Relaxed structures: Co6Al5Ge

The amount of Cu in Co6Al5Ge was varied, by putting it in place of one Co atom (14-fold site) in cells of 36, 24 and 12 atoms. In each cell the atoms and the lattice relaxed.

Co6Al5Ge (Cmmm), spin-polarized, relaxed in r2SCAN:
{"group": "Cmmm", "cell": {"a": 4.008, "b": 12.027, "c": 5.67}, "sites": [["Al", "2b", 0, 0.5, 0], ["Al", "4i", 0, 0.167, 0], ["Al", "4j", 0, 0.1698, 0.5], ["Co", "4k", 0, 0, 0.2549], ["Co", "8n", 0, 0.3354, 0.2516], ["Ge", "2c", 0, 0.5, 0.5]]}

Cu substituting for Co (14-fold site) in Co6Al5Ge (Cmmm), 5.56% Cu, spin-polarized, relaxed in r2SCAN:
36
Lattice="-4.0288 0 5.6777 2.0164 -6.0414 5.6791 2.0164 6.0414 5.6791" pbc="T T T"
Cu 0.002 0 1.407
Co 0.016 0 4.182
Al -1.956 0 5.64
Al 0.003 -2.019 5.678
Al 2.016 0 5.681
Al 0.003 2.019 5.678
Co 0.017 -4.07 7.115
Co -2.028 -1.969 7.106
Co 2.016 -1.983 7.11
Co 0.004 0 7.127
Co -2.028 1.969 7.106
Co 2.016 1.983 7.11
Co 0.017 4.07 7.115
Al -2.016 -3.987 8.518
Al 2.017 -3.94 8.549
Al 0.005 -2.053 8.518
Ge -1.952 0 8.545
Ge 2.016 0 8.518
Al 0.005 2.053 8.518
Al 2.017 3.94 8.549
Al -2.016 3.987 8.518
Co 0.003 -4.05 9.928
Co -2.011 -1.974 9.914
Co 2.015 -1.974 9.943
Co 0.009 0 9.915
Co -2.011 1.974 9.914
Co 2.015 1.974 9.943
Co 0.003 4.05 9.928
Al -2.012 -3.965 11.323
Al 1.962 0 11.341
Al -2.012 3.965 11.323
Al 0.001 -2.02 11.361
Al 0.001 2.02 11.361
Co -0.001 0 12.813
Ge 1.956 0 14.24
Co -0.018 0 15.627

Cu substituting for Co (14-fold site) in Co6Al5Ge (Cmmm), 5.56% Cu, spin-polarized, relaxed in PBEsol:
36
Lattice="-4.0118 0 5.6655 2.0077 -6.0162 5.6668 2.0077 6.0162 5.6668" pbc="T T T"
Cu 0.002 0 1.409
Co 0.012 0 4.214
Al -1.97 0 5.643
Al 0 -2.01 5.673
Al 2.004 0 5.673
Al 0 2.01 5.673
Co 0.009 -4.05 7.099
Co -2.012 -1.964 7.094
Co 2.007 -1.981 7.094
Co 0.001 0 7.132
Co -2.012 1.964 7.094
Co 2.007 1.981 7.094
Co 0.009 4.05 7.099
Al -2.005 -3.969 8.493
Al 2.008 -3.947 8.522
Al 0.002 -2.049 8.5
Ge -1.972 0 8.523
Ge 2.011 0 8.496
Al 0.002 2.049 8.5
Al 2.008 3.947 8.522
Al -2.005 3.969 8.493
Co 0.002 -4.04 9.907
Co -2.005 -1.968 9.898
Co 2.009 -1.969 9.917
Co 0.008 0 9.893
Co -2.005 1.968 9.898
Co 2.009 1.969 9.917
Co 0.002 4.04 9.907
Al -2.004 -3.973 11.306
Al 0.004 -2.016 11.336
Al 1.979 0 11.317
Al 0.004 2.016 11.336
Al -2.004 3.973 11.306
Co 0.003 0 12.766
Ge 1.973 0 14.191
Co -0.014 0 15.545

Cu substituting for Co (14-fold site) in Co6Al5Ge (Cmmm), 8.33% Cu, spin-polarized, relaxed in r2SCAN:
24
Lattice="2.0152 -6.0456 0 4.0367 0.0021 5.6967 -4.0367 -0.0021 5.6967" pbc="T T T"
Cu 0 0 1.411
Al 2.016 -3.945 2.877
Al -0.001 -2.101 2.877
Co 4.033 -4.067 4.25
Co -2.018 -1.979 4.25
Co 0 0 4.187
Co -0.001 -4.067 4.277
Co 2.016 -1.978 4.277
Al 3.972 -6.041 5.668
Al -2.02 -3.971 5.666
Al 2.016 -4.022 5.699
Al 4.035 -2.074 5.666
Al -0.001 -2.024 5.699
Al -1.957 -0.004 5.668
Co -0.012 -4.078 7.134
Co 4.046 -4.077 7.134
Co -2.031 -1.969 7.134
Co 2.028 -1.968 7.134
Co 0 0 7.157
Al 2.017 -3.987 8.547
Al -0.002 -2.059 8.547
Ge 3.971 -6.039 8.583
Ge -1.956 -0.006 8.583
Co 0 0 9.995

Cu substituting for Co (14-fold site) in Co6Al5Ge (Cmmm), 8.33% Cu, spin-polarized, relaxed in PBEsol:
24
Lattice="2.0306 -6.0318 0 4.0236 -0.0125 5.6628 -4.0236 0.0125 5.6628" pbc="T T T"
Cu 0 0 1.405
Al 2.021 -3.963 2.848
Al 0.01 -2.069 2.848
Co 0.012 -4.054 4.248
Co 4.034 -4.067 4.23
Co -2.003 -1.965 4.23
Co 2.018 -1.978 4.248
Co 0 0 4.197
Al 4.003 -6.028 5.648
Al -2.001 -3.974 5.644
Al 4.032 -2.058 5.644
Al -1.973 -0.004 5.648
Al 2.021 -4.013 5.668
Al 0.01 -2.019 5.668
Co 0.017 -4.073 7.093
Co 4.021 -4.045 7.092
Co -1.991 -1.987 7.092
Co 2.014 -1.959 7.093
Co 0 0 7.114
Ge 4.005 -6.027 8.515
Al 2.021 -3.976 8.492
Al 0.009 -2.056 8.492
Ge -1.974 -0.005 8.515
Co 0 0 9.896

Cu substituting for Co (14-fold site) in Co6Al5Ge (Cmmm), 16.7% Cu, spin-polarized, relaxed in r2SCAN:
12
Lattice="4.0445 0 0 0 0 5.7636 -2.0223 -6.0517 0" pbc="T T T"
Cu 0 0 1.434
Co 0 -4.099 1.459
Co 2.022 -1.953 1.459
Al 2.022 -3.957 2.914
Al 0 -2.095 2.914
Ge 2.022 0 2.955
Co 0 -4.078 4.315
Co 2.022 -1.973 4.315
Co 0 0 4.292
Al 2.022 -3.982 5.733
Al 0 -2.07 5.733
Al 2.022 0 5.704

Cu substituting for Co (14-fold site) in Co6Al5Ge (Cmmm), 16.7% Cu, spin-polarized, relaxed in PBEsol:
12
Lattice="4.0564 0 0 0 0 5.6349 -2.0282 -6.0783 0" pbc="T T T"
Co 0 -4.095 1.428
Co 2.028 -1.983 1.428
Cu 0 0 1.406
Al 2.028 -3.979 2.833
Al 0 -2.099 2.833
Ge 2.028 0 2.851
Co 0 -4.102 4.22
Co 2.028 -1.976 4.22
Co 0 0 4.19
Al 2.028 -4.007 5.622
Al 0 -2.072 5.622
Al 2.028 0 5.608
